Crystal record: Ca3Tl2Cd (P-3m1)

This crystal was built from CaTl (Pm-3m) by replacing 33.3% of the Tl by Cd in an ordered pattern.

Quantum ESPRESSO relaxed the cell in PBEsol, with GBRV 1.5 ultrasoft PBEsol pseudopotentials, cutoffs of 45 Ry for the orbitals and 360 Ry for the density, and Gaussian smearing of 0.1 eV. A copy was also relaxed with the machine-learned potential PET-OMAD-S.

Computing times, on virtual CPUs of a shared Intel Xeon server
Method | k-points | One run
PBEsol (Quantum ESPRESSO) | 8×8×5 | 3.2 min on 2 CPUs
r2SCAN (VASP) | 8×8×5 | not given
PET-OMAD-S | n/a | under 1 s on 1 CPU
One run is the wall time to compute the 6-atom cell from scratch, at fixed geometry with those k-points, plus any analysis of its bands, orbitals and charges, which differs between methods.

The thermal expansion is from quasi-harmonic theory to first order, for the perfect crystal. Against 85 measured crystals, PBEsol's mean coefficient was typically 8% off in insulators and 12% in metals, mostly too low, and one time in ten a quarter off or more. The phonons were computed in supercells, with k-meshes of their own and a smearing of 0.3 eV. The learned potential's expansion is only a rough guide: typically 10% off PBEsol's, and at times a third or more. A metal's electrons add a small part, which the learned potential leaves out. The heat capacity is that of harmonic phonons and any free electrons at the static lattice, with the work of expansion. Against 97 measured crystals, PBEsol's heat capacity was typically 1.5% off, and one time in ten 5% or more.

The crystal is trigonal (P-3m1). Its primitive cell in extended XYZ format, in Å:
6
Lattice="3.7964 0 3.7964 0 3.7964 3.7964 -3.7994 -3.7994 3.7994" pbc="T T T"
Ca -0.009 -0.009 0.009
Ca -0.001 -0.001 3.797
Ca 0.007 0.007 7.586
Cd -1.901 -1.901 5.697
Tl 1.926 1.926 5.667
Tl -1.928 -1.928 1.928

Method | Formation energy (eV/atom) | Volume per atom (Å³) | Mean linear thermal expansion coefficient at 300 K (10⁻⁶/K) | Heat capacity at constant pressure at 300 K (J/(K·mol of atoms))
PBEsol | −0.465 | 27.38 | 20.0 | 25.3
PET-OMAD-S | n/a | 27.44 | 22.2 | 25.1

It has no band gap in PBEsol, and the states at the Fermi level are mainly Ca d and Tl p.

At 0 K, PBEsol finds no imaginary vibration at the zone centre. Its PBEsol energy of mixing from CaTl and CaCd in the Pm-3m structure is −8 meV/atom.